Relaxed structures: BaHgO2

One point defect at a time was put into BaHgO2: O vacancy; Hg-on-Ba antisite; Hg vacancy. The perfect cell has 28 atoms. Its lattice was held, and the atoms relaxed.

BaHgO2 (R-3m), relaxed in PBEsol:
{"group": "R-3m", "cell": {"a": 4.096, "c": 19.21}, "sites": [["Ba", "3b", 0, 0, 0.5], ["Hg", "3a", 0, 0, 0], ["O", "6c", 0, 0, 0.1019]]}

A neutral O vacancy in BaHgO2 (R-3m), 28-atom cell, relaxed in PBEsol:
{"group": "R3", "cell": {"a": 10.838, "c": 19.21}, "sites": [["Ba", "3a", 0, 0, 0.6411], ["Ba", "9b", 0.0513, 0.247, 0.3096], ["Ba", "9b", 0.1464, 0.7107, 0.6459], ["Hg", "3a", 0, 0, 0.1547], ["Hg", "9b", 0.0457, 0.2398, 0.8095], ["Hg", "9b", 0.1471, 0.715, 0.1412], ["O", "3a", 0, 0, 0.0383], ["O", "9b", 0.0439, 0.2367, 0.7074], ["O", "9b", 0.0466, 0.2403, 0.9113], ["O", "9b", 0.1433, 0.7147, 0.2432], ["O", "9b", 0.1497, 0.7139, 0.0389]]}

A neutral Hg-on-Ba antisite in BaHgO2 (R-3m), 28-atom cell, relaxed in PBEsol:
{"group": "R-3", "cell": {"a": 10.838, "c": 19.21}, "sites": [["Ba", "18f", 0.0523, 0.2443, 0.1658], ["Hg", "3a", 0, 0, 0], ["Hg", "3b", 0, 0, 0.5], ["Hg", "18f", 0.0452, 0.2226, 0.6653], ["O", "6c", 0, 0, 0.1021], ["O", "18f", 0.0421, 0.2181, 0.5629], ["O", "18f", 0.051, 0.2359, 0.7675]]}

A neutral Hg vacancy in BaHgO2 (R-3m), 28-atom cell, spin-polarized, relaxed in PBEsol:
{"group": "R-3", "cell": {"a": 10.838, "c": 19.21}, "sites": [["Ba", "3b", 0, 0, 0.5], ["Ba", "18f", 0.0477, 0.2366, 0.1643], ["Hg", "18f", 0.0447, 0.2355, 0.6668], ["O", "6c", 0, 0, 0.1113], ["O", "18f", 0.0437, 0.2354, 0.565], ["O", "18f", 0.0472, 0.2373, 0.7684]]}
